Relaxed structures: ScGe2TaO8

One point defect at a time was put into ScGe2TaO8: O vacancy (site 2 of 2); Ta-on-Ge antisite (site 1 of 2); Ge vacancy (site 2 of 2). The perfect cell has 24 atoms. Its lattice was held, and the atoms relaxed.

ScGe2TaO8 (I-4), relaxed in HSE06:
{"group": "I-4", "cell": {"a": 4.789, "c": 10.403}, "sites": [["Ge", "2a", 0, 0, 0], ["Ge", "2d", 0, 0.5, 0.75], ["O", "8g", 0.1703, 0.7695, 0.6641], ["O", "8g", 0.1853, 0.2719, 0.0772], ["Sc", "2c", 0, 0.5, 0.25], ["Ta", "2b", 0, 0, 0.5]]}

A neutral O vacancy (site 2 of 2) in ScGe2TaO8 (I-4), 24-atom cell, relaxed in HSE06:
23
Lattice="-2.3944 2.3944 5.2017 2.3944 -2.3944 5.2017 4.7887 4.7887 0" pbc="T T T"
O 1.284 1.577 1.744
O 3.454 3.212 1.717
Ge 4.76 2.425 2.597
Sc 2.439 0.039 2.666
O 5.581 3.755 3.409
O -0.849 1.14 3.51
O 3.98 1.129 3.492
O 0.803 3.689 3.478
O 1.51 1.085 4.4
O 3.287 3.676 4.368
Ta 4.779 0.023 5.19
Ge 2.37 2.41 5.195
Ta 4.894 4.649 5.167
Ge -2.132 2.191 5.374
O 5.894 3.244 5.916
O 3.658 1.531 6.023
O 1.046 3.257 6.001
O 3.66 4.09 6.842
O 1.031 0.815 6.886
Ge 2.362 0.015 7.792
Sc 4.753 2.433 7.818
O 0.898 1.314 9.639
O 3.882 3.477 9.596

A neutral O vacancy (site 2 of 2) in ScGe2TaO8 (I-4), 24-atom cell, relaxed in PBEsol:
23
Lattice="-2.3973 2.3973 5.191 2.3973 -2.3973 5.191 4.7946 4.7946 0" pbc="T T T"
O 1.288 1.563 1.733
O 3.459 3.229 1.703
Ge 4.763 2.427 2.601
Sc 2.445 0.035 2.657
O 5.6 3.769 3.4
O -0.86 1.14 3.516
O 3.969 1.126 3.5
O 0.822 3.693 3.482
O 3.3 3.684 4.338
O 1.509 1.084 4.379
Ta 4.783 0.022 5.179
Ge 2.374 2.419 5.183
Ta 4.902 4.66 5.157
Ge -2.125 2.18 5.375
O 5.898 3.248 5.918
O 3.662 1.526 6.03
O 1.039 3.264 6.005
O 3.659 4.085 6.816
O 1.024 0.825 6.866
Ge 2.366 0.017 7.777
Sc 4.759 2.444 7.795
O 0.903 1.315 9.607
O 3.88 3.484 9.559

A neutral O vacancy (site 2 of 2) in ScGe2TaO8 (I-4), 24-atom cell, relaxed in r2SCAN:
23
Lattice="-2.3978 2.3978 5.2147 2.3978 -2.3978 5.2147 4.7955 4.7955 0" pbc="T T T"
O 3.46 3.218 1.724
O 1.285 1.579 1.751
Ge 4.767 2.427 2.605
Sc 2.442 0.038 2.669
O 5.592 3.758 3.417
O -0.852 1.143 3.517
O 3.983 1.129 3.5
O 0.806 3.693 3.485
O 1.513 1.085 4.411
O 3.29 3.683 4.377
Ta 4.785 0.024 5.203
Ge 2.373 2.415 5.207
Ta 4.902 4.655 5.18
Ge -2.132 2.191 5.389
O 5.902 3.246 5.934
O 3.664 1.535 6.038
O 1.044 3.261 6.015
O 1.033 0.818 6.904
O 3.664 4.094 6.859
Ge 2.365 0.016 7.812
Sc 4.76 2.438 7.835
O 3.887 3.485 9.62
O 0.897 1.316 9.665

A neutral O vacancy (site 2 of 2) in ScGe2TaO8 (I-4), 24-atom cell, relaxed in r2SCAN+D3(BJ)-ATM:
23
Lattice="-2.3945 2.3945 5.2003 2.3945 -2.3945 5.2003 4.789 4.789 0" pbc="T T T"
O 1.283 1.577 1.744
O 3.455 3.213 1.717
Ge 4.76 2.423 2.599
Sc 2.437 0.036 2.659
O 5.585 3.753 3.408
O -0.849 1.14 3.51
O 3.977 1.126 3.493
O 0.806 3.689 3.477
O 1.512 1.085 4.396
O 3.285 3.678 4.361
Ta 4.778 0.023 5.189
Ge 2.37 2.413 5.192
Ta 4.894 4.652 5.166
Ge -2.128 2.188 5.377
O 5.896 3.241 5.921
O 3.658 1.534 6.024
O 1.043 3.255 6.002
O 3.658 4.087 6.839
O 1.03 0.817 6.885
Ge 2.362 0.017 7.791
Sc 4.755 2.436 7.811
O 0.895 1.31 9.635
O 3.883 3.484 9.591

A neutral Ta-on-Ge antisite (site 1 of 2) in ScGe2TaO8 (I-4), 24-atom cell, spin-polarized, relaxed in HSE06:
24
Lattice="-2.3944 2.3944 5.2017 2.3944 -2.3944 5.2017 4.7887 4.7887 0" pbc="T T T"
Ta 0 0 0.034
O 1.198 1.523 1.646
O 3.591 3.266 1.646
Ge -0.019 2.376 2.613
Ge 4.807 2.413 2.613
O 3.999 1.113 3.461
O 0.79 3.676 3.461
O -0.923 1.219 3.615
O 5.712 3.57 3.615
O 1.523 1.138 4.29
O 3.266 3.651 4.29
Ge 2.394 2.394 5.149
Ta 0 0 5.245
O 3.714 1.5 5.969
O 1.075 3.289 5.969
O -1.048 1.531 6.161
O 5.837 3.258 6.161
O 1.141 0.832 6.896
O 3.648 3.957 6.896
Sc 0.039 2.425 7.809
Sc 4.75 2.363 7.809
O 0.909 1.399 9.563
O 3.88 3.39 9.563
Ta 2.394 2.394 10.367

A neutral Ta-on-Ge antisite (site 1 of 2) in ScGe2TaO8 (I-4), 24-atom cell, spin-polarized, relaxed in PBEsol:
24
Lattice="-2.3973 2.3973 5.191 2.3973 -2.3973 5.191 4.7946 4.7946 0" pbc="T T T"
Ta 0 0 0.007
O 1.188 1.483 1.622
O 3.606 3.312 1.622
Ge -0.007 2.375 2.603
Ge 4.801 2.42 2.603
O 3.964 1.145 3.487
O 0.83 3.649 3.487
O -0.911 1.184 3.587
O 5.706 3.611 3.587
O 1.504 1.108 4.332
O 3.291 3.687 4.332
Ta 0 0 5.226
Ge 2.397 2.397 5.186
O 3.711 1.501 6.018
O 1.084 3.293 6.018
O -1 1.505 6.097
O 5.795 3.29 6.097
O 1.137 0.829 6.879
O 3.657 3.965 6.879
Sc 0.043 2.414 7.783
Sc 4.752 2.381 7.783
O 0.901 1.406 9.5
O 3.893 3.389 9.5
Ta 2.397 2.397 10.348

A neutral Ta-on-Ge antisite (site 1 of 2) in ScGe2TaO8 (I-4), 24-atom cell, spin-polarized, relaxed in r2SCAN:
24
Lattice="-2.3978 2.3978 5.2147 2.3978 -2.3978 5.2147 4.7955 4.7955 0" pbc="T T T"
Ta 0 0 0.034
O 1.193 1.514 1.651
O 3.603 3.282 1.651
Ge -0.017 2.376 2.62
Ge 4.812 2.42 2.62
O 3.997 1.122 3.471
O 0.798 3.673 3.471
O -0.92 1.208 3.615
O 5.715 3.587 3.615
O 1.522 1.134 4.317
O 3.273 3.661 4.317
Ge 2.398 2.398 5.174
Ta 0 0 5.256
O 3.72 1.5 5.991
O 1.075 3.295 5.991
O -1.027 1.531 6.158
O 5.822 3.264 6.158
O 1.145 0.831 6.916
O 3.651 3.964 6.916
Sc 0.039 2.426 7.828
Sc 4.757 2.37 7.828
O 0.909 1.405 9.582
O 3.887 3.391 9.582
Ta 2.398 2.398 10.392

A neutral Ta-on-Ge antisite (site 1 of 2) in ScGe2TaO8 (I-4), 24-atom cell, spin-polarized, relaxed in r2SCAN+D3(BJ)-ATM:
24
Lattice="-2.3945 2.3945 5.2003 2.3945 -2.3945 5.2003 4.789 4.789 0" pbc="T T T"
Ta 0 0 0.035
O 1.191 1.512 1.644
O 3.598 3.277 1.644
Ge -0.016 2.373 2.614
Ge 4.805 2.416 2.614
O 3.991 1.12 3.462
O 0.798 3.669 3.462
O -0.92 1.207 3.607
O 5.709 3.582 3.607
O 1.519 1.135 4.301
O 3.27 3.654 4.301
Ta 0 0 5.241
Ge 2.395 2.395 5.162
O 3.717 1.499 5.976
O 1.072 3.29 5.976
O -1.026 1.528 6.146
O 5.815 3.261 6.146
O 1.146 0.833 6.894
O 3.643 3.956 6.894
Sc 0.038 2.423 7.807
Sc 4.751 2.366 7.807
O 0.908 1.402 9.552
O 3.881 3.387 9.552
Ta 2.395 2.395 10.363

A neutral Ge vacancy (site 2 of 2) in ScGe2TaO8 (I-4), 24-atom cell, spin-polarized, relaxed in HSE06:
23
Lattice="-2.3944 2.3944 5.2017 2.3944 -2.3944 5.2017 4.7887 4.7887 0" pbc="T T T"
O 1.382 1.516 1.588
O 3.499 3.18 1.691
Ge 4.789 2.394 2.605
Sc 2.394 0 2.678
O 4.016 1.094 3.51
O 5.562 3.694 3.51
O -0.88 1.026 3.595
O 0.88 3.763 3.595
O 1.473 1.044 4.375
O 3.197 3.617 4.374
Ge 2.402 -2.292 5.21
Ge 2.386 2.292 5.21
Ta 0.059 4.8 5.205
Ta 4.73 4.778 5.205
O 3.722 1.478 6.021
O -1.134 1.574 6.036
O 1.134 3.214 6.036
O 5.856 3.311 6.021
O 1.012 0.878 6.79
O 3.684 4.003 6.893
Sc 4.789 2.394 7.739
O 0.922 1.351 9.576
O 3.986 3.566 9.576

A neutral Ge vacancy (site 2 of 2) in ScGe2TaO8 (I-4), 24-atom cell, spin-polarized, relaxed in PBEsol:
23
Lattice="-2.3973 2.3973 5.191 2.3973 -2.3973 5.191 4.7946 4.7946 0" pbc="T T T"
O 1.376 1.467 1.48
O 3.488 3.175 1.695
Sc 2.397 0 2.611
Ge 4.795 2.397 2.614
O 4.02 1.082 3.52
O 5.57 3.713 3.52
O -0.931 0.987 3.65
O 0.931 3.808 3.65
O 1.466 1.054 4.275
O 3.219 3.559 4.37
Ge 2.418 -2.234 5.22
Ge 2.376 2.234 5.22
Ta 0.071 4.771 5.187
Ta 4.724 4.819 5.187
O 3.735 1.452 6.041
O 5.855 3.343 6.041
O -1.186 1.568 6.078
O 1.186 3.227 6.078
O 1.021 0.931 6.671
O 3.704 4.017 6.886
Sc 4.795 2.397 7.775
O 0.932 1.343 9.466
O 3.973 3.633 9.561

A neutral Ge vacancy (site 2 of 2) in ScGe2TaO8 (I-4), 24-atom cell, spin-polarized, relaxed in r2SCAN:
23
Lattice="-2.3978 2.3978 5.2147 2.3978 -2.3978 5.2147 4.7955 4.7955 0" pbc="T T T"
O 1.385 1.519 1.577
O 3.503 3.18 1.698
Ge 4.796 2.398 2.615
Sc 2.398 0 2.665
O 4.02 1.096 3.521
O 5.571 3.699 3.521
O -0.882 1.025 3.615
O 0.882 3.77 3.615
O 1.477 1.046 4.371
O 3.198 3.618 4.384
Ge 2.4 -2.285 5.222
Ge 2.396 2.285 5.222
Ta 0.061 4.792 5.219
Ta 4.734 4.8 5.219
O 3.732 1.477 6.04
O 5.859 3.318 6.04
O -1.148 1.589 6.061
O 1.148 3.207 6.061
O 1.013 0.879 6.792
O 3.69 4.013 6.913
Sc 4.796 2.398 7.775
O 0.921 1.351 9.586
O 3.995 3.576 9.599

A neutral Ge vacancy (site 2 of 2) in ScGe2TaO8 (I-4), 24-atom cell, spin-polarized, relaxed in r2SCAN+D3(BJ)-ATM:
23
Lattice="-2.3945 2.3945 5.2003 2.3945 -2.3945 5.2003 4.789 4.789 0" pbc="T T T"
O 1.377 1.519 1.576
O 3.499 3.176 1.691
Ge 4.789 2.395 2.608
Sc 2.395 0 2.655
O 4.014 1.094 3.512
O 5.564 3.695 3.512
O -0.88 1.029 3.604
O 0.88 3.76 3.604
O 1.476 1.047 4.357
O 3.195 3.613 4.368
Ge 2.396 -2.283 5.208
Ge 2.393 2.283 5.208
Ta 0.059 4.784 5.204
Ta 4.73 4.794 5.204
O 3.727 1.476 6.025
O -1.146 1.586 6.048
O 1.146 3.203 6.048
O 5.851 3.313 6.025
O 1.018 0.876 6.776
O 3.685 4.007 6.892
Sc 4.789 2.395 7.754
O 0.918 1.348 9.558
O 3.989 3.57 9.569
